Relaxed structures: Li3NbS3Te

Biaxial strain was applied to Li3NbS3Te in the (0001) plane. Positive strain is tensile. Indices refer to the conventional cell of the ordered crystal (R3m). The atoms and the rest of the lattice relaxed, so that the only stress is the imposed one.

Li3NbS3Te (R3m), relaxed in r2SCAN (our DFT code):
{"group": "R3m", "cell": {"a": 9.027, "c": 10.044}, "sites": [["Li", "9b", 0.1741, 0.3481, 0.668], ["Nb", "3a", 0, 0, 0.8263], ["S", "9b", 0.0613, 0.5306, 0.5732], ["Te", "3a", 0, 0, 0.5657]]}

Li3NbS3Te (R3m), -2% biaxial strain in the (0001) plane, relaxed in r2SCAN (our DFT code):
{"group": "R3m", "cell": {"a": 8.847, "c": 10.259}, "sites": [["Li", "9b", 0.1755, 0.3509, 0.6696], ["Nb", "3a", 0, 0, 0.8249], ["S", "9b", 0.056, 0.528, 0.5706], ["Te", "3a", 0, 0, 0.5698]]}

Li3NbS3Te (R3m), -2% biaxial strain in the (0001) plane, relaxed in PBEsol (our DFT code):
{"group": "R3m", "cell": {"a": 8.732, "c": 10.21}, "sites": [["Li", "9b", 0.1755, 0.3511, 0.6697], ["Nb", "3a", 0, 0, 0.8248], ["S", "9b", 0.0532, 0.5266, 0.5707], ["Te", "3a", 0, 0, 0.5694]]}

Li3NbS3Te (R3m), -2% biaxial strain in the (0001) plane, relaxed in TM (VASP):
{"group": "R3m", "cell": {"a": 8.616, "c": 10.064}, "sites": [["Li", "9b", 0.1743, 0.3487, 0.6689], ["Nb", "3a", 0, 0, 0.8254], ["S", "9b", 0.0485, 0.5243, 0.5727], ["Te", "3a", 0, 0, 0.5652]]}

Li3NbS3Te (R3m), -1% biaxial strain in the (0001) plane, relaxed in r2SCAN (our DFT code):
{"group": "R3m", "cell": {"a": 8.937, "c": 10.151}, "sites": [["Li", "9b", 0.1747, 0.3495, 0.6688], ["Nb", "3a", 0, 0, 0.8256], ["S", "9b", 0.0587, 0.5293, 0.5719], ["Te", "3a", 0, 0, 0.5678]]}

Li3NbS3Te (R3m), -1% biaxial strain in the (0001) plane, relaxed in PBEsol (our DFT code):
{"group": "R3m", "cell": {"a": 8.821, "c": 10.095}, "sites": [["Li", "9b", 0.1747, 0.3494, 0.6688], ["Nb", "3a", 0, 0, 0.8256], ["S", "9b", 0.0558, 0.5279, 0.5721], ["Te", "3a", 0, 0, 0.5673]]}

Li3NbS3Te (R3m), +1% biaxial strain in the (0001) plane, relaxed in r2SCAN (our DFT code):
{"group": "R3m", "cell": {"a": 9.118, "c": 9.935}, "sites": [["Li", "9b", 0.1735, 0.347, 0.6673], ["Nb", "3a", 0, 0, 0.827], ["S", "9b", 0.0638, 0.5319, 0.5745], ["Te", "3a", 0, 0, 0.5635]]}

Li3NbS3Te (R3m), +1% biaxial strain in the (0001) plane, relaxed in PBEsol (our DFT code):
{"group": "R3m", "cell": {"a": 8.999, "c": 9.86}, "sites": [["Li", "9b", 0.1732, 0.3464, 0.667], ["Nb", "3a", 0, 0, 0.8271], ["S", "9b", 0.0611, 0.5305, 0.575], ["Te", "3a", 0, 0, 0.5626]]}

Li3NbS3Te (R3m), +1% biaxial strain in the (0001) plane, relaxed in TM (VASP):
{"group": "R3m", "cell": {"a": 8.879, "c": 9.762}, "sites": [["Li", "9b", 0.1728, 0.3456, 0.6668], ["Nb", "3a", 0, 0, 0.8271], ["S", "9b", 0.0568, 0.5284, 0.5764], ["Te", "3a", 0, 0, 0.5589]]}

Li3NbS3Te (R3m), +2% biaxial strain in the (0001) plane, relaxed in r2SCAN (our DFT code):
{"group": "R3m", "cell": {"a": 9.208, "c": 9.826}, "sites": [["Li", "9b", 0.173, 0.3459, 0.6665], ["Nb", "3a", 0, 0, 0.8276], ["S", "9b", 0.0663, 0.5332, 0.5758], ["Te", "3a", 0, 0, 0.5612]]}

Li3NbS3Te (R3m), +2% biaxial strain in the (0001) plane, relaxed in PBEsol (our DFT code):
{"group": "R3m", "cell": {"a": 9.088, "c": 9.743}, "sites": [["Li", "9b", 0.1726, 0.3451, 0.666], ["Nb", "3a", 0, 0, 0.8279], ["S", "9b", 0.0636, 0.5318, 0.5765], ["Te", "3a", 0, 0, 0.5601]]}

Li3NbS3Te (R3m), +2% biaxial strain in the (0001) plane, other dimensions held, relaxed in r2SCAN (our DFT code):
{"group": "R3m", "cell": {"a": 9.208, "c": 10.044}, "sites": [["Li", "9b", 0.1738, 0.3475, 0.6675], ["Nb", "3a", 0, 0, 0.8269], ["S", "9b", 0.0663, 0.5331, 0.5734], ["Te", "3a", 0, 0, 0.5662]]}

Li3NbS3Te (R3m), +2% biaxial strain in the (0001) plane, other dimensions held, relaxed in PBEsol (our DFT code):
{"group": "R3m", "cell": {"a": 9.088, "c": 9.977}, "sites": [["Li", "9b", 0.1735, 0.347, 0.6672], ["Nb", "3a", 0, 0, 0.827], ["S", "9b", 0.0635, 0.5318, 0.5738], ["Te", "3a", 0, 0, 0.5656]]}

Li3NbS3Te (R3m), +2% biaxial strain in the (0001) plane, other dimensions held, relaxed in TM (VASP):
{"group": "R3m", "cell": {"a": 8.967, "c": 9.869}, "sites": [["Li", "9b", 0.173, 0.346, 0.6669], ["Nb", "3a", 0, 0, 0.8271], ["S", "9b", 0.0593, 0.5296, 0.5753], ["Te", "3a", 0, 0, 0.5618]]}
